Crystal record: TaNiCo3Cu (R3m)

This crystal was modelled from TaPtCu4 (F-43m) by replacing Pt by Ni, then replacing 75% of the Cu by Co in an ordered pattern.

Method
We optimised the atoms and lattice with plane-wave r2SCAN, keeping the symmetry. For comparison we relaxed it with PBEsol and the machine-learned potential MACE-MPA-0.

Computing times, on virtual CPUs of a shared AMD EPYC server
Method | k-points | One run
r2SCAN | 10×10×10 | 3.4 min on 1 CPU
PBEsol | 10×10×10 | 97 s on 1 CPU
r2SCAN+rVV10 | 10×10×10 | 1.8 min on 1 CPU
MACE-MPA-0 | n/a | under 1 s on 1 CPU
PBEsol+DMFT (w2dynamics) | 10×10×10 | not given
One run is the wall time to compute the 6-atom cell from scratch, at fixed geometry with those k-points, plus any analysis of its bands, orbitals and charges, which differs between methods. DMFT's k-points and times are for primitive cells, which can have fewer atoms, and one run covers its bands and all the iterations of its loop.

r2SCAN tends to overstate a metal's moments. The density of states is a broadened average over interpolated bands, and can be 20% or more from the value at the Fermi level itself. Bulk TaNiCo3Cu was computed with parallel spins. At its relaxed geometry under PBEsol, one antiparallel start ends within 15 meV per magnetic atom, so the true order is left open. That test may not hold for r2SCAN, which finds much larger moments.

Structure
The crystal is trigonal (R3m). Its primitive cell in extended XYZ format, in Å:
6
Lattice="-0.0818 3.3449 3.3449 3.2631 0 3.2631 3.2631 3.2631 0" pbc="T T T"
Co 4.055 2.471 4.109
Co 4.055 4.109 2.471
Co 2.417 2.471 2.471
Cu 2.393 4.133 4.133
Ta 6.51 3.28 3.28
Ni 4.818 4.971 4.971

Stability
At 0 K, r2SCAN finds no imaginary vibration at the zone centre. Its r2SCAN energy of mixing from TaNiCu4 and TaNiCo4 in the F-43m structure is +29 meV/atom.

Properties
Property | r2SCAN | PBEsol | MACE-MPA-0
Formation energy (eV/atom) | 0.001 | −0.044 | −0.018
Spin moment per atom (μB) | 0.73 | 0.48 | n/a
Volume per atom (Å³) | 12.02 | 11.63 | 12.20
Bulk modulus (GPa) | n/a | 235 | 234
Density of states within 0.4 eV of E_F (states/eV per atom) | 0.83 | 1.20 | n/a

It has no band gap in r2SCAN, and the states at the Fermi level are mainly Co d and Ni d. Dynamical mean-field theory (PBEsol+DMFT in w2dynamics; U = 7.3 eV and J = 0.88 eV on Co d; U = 9.4 eV and J = 0.98 eV on Cu d; U = 8.5 eV and J = 0.93 eV on Ni d) describes the paramagnet at 600 K. Such results depend on U and J. The paramagnet is a Fermi liquid. It has a mass enhancement of 2.1 and no large unscreened d moment.